Crystal record: TaW2SiGe (Pmc21)

This crystal was derived from TaNb2Si2 (P4/mbm) by making a 4 + 4 superlattice of Si and Ge (100) planes (on the ordered crystal's own axes), then replacing Nb by W.

How was it computed?
r2SCAN: meta-GGA DFT (VASP), gave the structure
PBEsol: plane-wave DFT (GPAW), relaxed for itself
PET-MAD-S 1.6: machine-learned potential, relaxed for itself

Computing times, on virtual CPUs of a shared Intel Xeon server
Method | k-points | One run
r2SCAN (VASP) | 9×5×2 | not given
r2SCAN (GPAW) | 9×5×2 | 7.5 min on 8 CPUs
PBEsol (GPAW) | 9×5×2 | 2.9 min on 8 CPUs
PET-MAD-S 1.6 | n/a | under 1 s on 1 CPU
One run is the wall time to compute the 20-atom cell from scratch, at fixed geometry with those k-points, plus any analysis of its bands, orbitals and charges, which differs between methods.

A machine-learned potential finds that this structure, once disturbed, distorts and gains at least 21 meV per atom. The density of states is a broadened average over interpolated bands, and can be 20% or more from the value at the Fermi level itself.

Where are the atoms?
The crystal is orthorhombic (Pmc21). Its primitive cell in POSCAR format:
TaW2SiGe
1.0
0 -3.2588 0
-6.7677 0 0
0 0 -13.9058
Ge Si W Ta
4 4 8 4
Direct
0 0.8715 0.8296
0 0.1442 0.6772
0 0.3715 0.4204
0 0.6442 0.5728
0 0.8535 0.3075
0 0.1214 0.1848
0 0.3535 0.9425
0 0.6214 0.0652
0.5 0.6311 0.9287
0.5 0.6926 0.4248
0.5 0.3435 0.5661
0.5 0.3366 0.0972
0.5 0.1926 0.8252
0.5 0.1311 0.3213
0.5 0.8435 0.6839
0.5 0.8366 0.1528
0 0.9997 0.0023
0 0.006 0.4955
0 0.506 0.7545
0 0.4997 0.2477

What does the calculation predict?
Property | r2SCAN | PBEsol | PET-MAD-S 1.6
Formation energy (eV/atom) | 0.028 | −0.041 | 0.016
Volume per atom (Å³) | 15.33 | 15.19 | 15.28
Density of states within 0.4 eV of E_F (states/eV per atom) | 0.55 | 0.61 | n/a

It has no band gap in r2SCAN, and the states at the Fermi level are mainly W d and Ta d.

What is known of its stability?
At 0 K, PET-MAD-S 1.6 finds it unstable, with imaginary vibration at the zone centre (down to 35i cm⁻¹). In r2SCAN it is unstable against its elements.